Ru2Ni (C2/m)

The starting structure is that of Ru (P6_3/mmc), with 1/3 of the Ru replaced by Ni in one ordered arrangement.

How was it computed?
We optimised the atoms and lattice with plane-wave PBEsol in VASP, keeping the symmetry. For comparison we relaxed it with the machine-learned potential MACE-MPA-0.

Computing times, on virtual CPUs of a shared server
Method | k-points | One run
PBEsol (VASP) | 14×14×6 | 3 min on 12 CPUs
MACE-MPA-0 | n/a | under 1 s on 1 CPU
One run is the wall time to compute the 6-atom cell from scratch, at fixed geometry with those k-points, plus any analysis of its bands, orbitals and charges, which differs between methods.

The density of states is a broadened average over interpolated bands, and can be 20% or more from the value at the Fermi level itself. The properties listed below are for a state with no moment on Ni. The k-mesh alone can make changes of about 3% in the density of states, so its trend here is hardly resolved.

Where are the atoms?
The crystal is monoclinic (C2/m). Its primitive cell in extended XYZ format, in Å:
6
Lattice="-1.3307 -4.7401 0 1.3307 -4.7401 0 0 1.4846 5.9312" pbc="T T T"
Ni 0 -7.074 2.168
Ni 0 -0.921 3.763
Ru 0 -3.489 4.123
Ru 0 -6.72 5.763
Ru 0 -1.276 0.168
Ru 0 -4.507 1.808

What does the calculation predict?
Method | Formation energy (eV/atom) | Volume per atom (Å³) | Bulk modulus (GPa) | Density of states at E_F (states/eV per atom)
PBEsol | 0.086 | 12.47 | n/a | 1.19
MACE-MPA-0 | 0.075 | 12.96 | 262 | n/a

It has no band gap in PBEsol, and the states at the Fermi level are mainly Ru d and Ni d.

What is known of its stability?
At 0 K, MACE-MPA-0 finds no imaginary vibration in a supercell of 48 atoms. In PBEsol it is unstable against its elements.